Computed properties of ScGaSe2Te (R3m)

This crystal was built from SbGaSe2Te (R3m; itself made from Sb2Se2Te by substitution) by replacing Sb by Bi, then replacing Bi by Sc.

Structure relaxed by PBE+D3(BJ) in the program VASP. Relaxed separately: r2SCAN+D3(BJ) (our DFT code) and LDA (our DFT code).

Computing times, on virtual CPUs of a shared Intel Xeon (Granite Rapids) server
Method | k-points | One run
PBE+D3(BJ) (VASP) | 12×12×12 | not given
LDA (our DFT code) | 12×12×12 | 1.7 min on 1 CPU
r2SCAN+D3(BJ) (our DFT code) | 12×12×12 | 3.1 min on 1 CPU
One run is the wall time to compute the 5-atom cell from scratch, at fixed geometry with those k-points, plus any analysis of its bands, orbitals and charges, which differs between methods.

A machine-learned potential finds that this structure, once disturbed, distorts and gains at least 85 meV per atom. The density of states is a broadened average over interpolated bands, and can be 20% or more from the value at the Fermi level itself.

data_ScGaSe2Te
_symmetry_space_group_name_H-M 'R3m'
_symmetry_Int_Tables_number 160
_cell_length_a 3.821
_cell_length_b 3.821
_cell_length_c 28.201
_cell_angle_alpha 90
_cell_angle_beta 90
_cell_angle_gamma 120
loop_
_atom_site_label
_atom_site_fract_x
_atom_site_fract_y
_atom_site_fract_z
Ga1 0 0 0.3952
Se1 0 0 0.9952
Se2 0 0 0.7707
Sc1 0 0 0.6029
Te1 0 0 0.2069

Property | Method and value
Formation energy (eV/atom) | PBE+D3(BJ) gives −0.866, r2SCAN+D3(BJ) gives −1.009, LDA gives −0.866
Volume per atom (Å³) | PBE+D3(BJ) gives 23.77, r2SCAN+D3(BJ) gives 24.41, LDA gives 22.89
Density of states at E_F (states/eV per atom) | PBE+D3(BJ) gives 0.33, r2SCAN+D3(BJ) gives 0.19, LDA gives 0.37

It has no band gap in PBE+D3(BJ), and the states at the Fermi level are mainly Se p, Sc d and Ga s.